Relaxed structures: NiPdAs

In NiPdAs, every Ni atom was replaced by Fe or Re. Each began in the structure of NiPdAs, and the atoms and the lattice relaxed within its symmetry.

NiPdAs (P-62m), unstable to distortion according to a learned potential, relaxed in PBE (VASP):
{"group": "P-62m", "cell": {"a": 6.994, "c": 3.027}, "sites": [["As", "1b", 0, 0, 0.5], ["As", "2c", "1/3", "2/3", 0], ["Ni", "3g", 0, 0.3683, 0.5], ["Pd", "3f", 0, 0.702, 0]]}

NiPdAs (P-62m), unstable to distortion according to a learned potential, relaxed in PBEsol (SIESTA):
{"group": "P-62m", "cell": {"a": 6.965, "c": 2.929}, "sites": [["As", "1b", 0, 0, 0.5], ["As", "2c", "1/3", "2/3", 0], ["Ni", "3g", 0, 0.3674, 0.5], ["Pd", "3f", 0, 0.7004, 0]]}

FePdAs (P-62m), spin-polarized, not the ground state, unstable to distortion according to a learned potential, relaxed in PBE (VASP):
{"group": "P-62m", "cell": {"a": 7.26, "c": 2.897}, "sites": [["As", "1b", 0, 0, 0.5], ["As", "2c", "1/3", "2/3", 0], ["Fe", "3g", 0, 0.353, 0.5], ["Pd", "3f", 0, 0.6883, 0]]}

RePdAs (P-62m), unstable to distortion according to a learned potential, relaxed in PBEsol (SIESTA):
{"group": "P-62m", "cell": {"a": 7.385, "c": 2.8}, "sites": [["As", "1b", 0, 0, 0.5], ["As", "2c", "1/3", "2/3", 0], ["Pd", "3f", 0, 0.7051, 0], ["Re", "3g", 0, 0.3703, 0.5]]}

RePdAs (P-62m), held on the lattice of NiPdAs, relaxed in PBE (VASP):
{"group": "P-62m", "cell": {"a": 6.994, "c": 3.027}, "sites": [["As", "1b", 0, 0, 0.5], ["As", "2c", "1/3", "2/3", 0], ["Pd", "3f", 0, 0.6971, 0], ["Re", "3g", 0, 0.3586, 0.5]]}
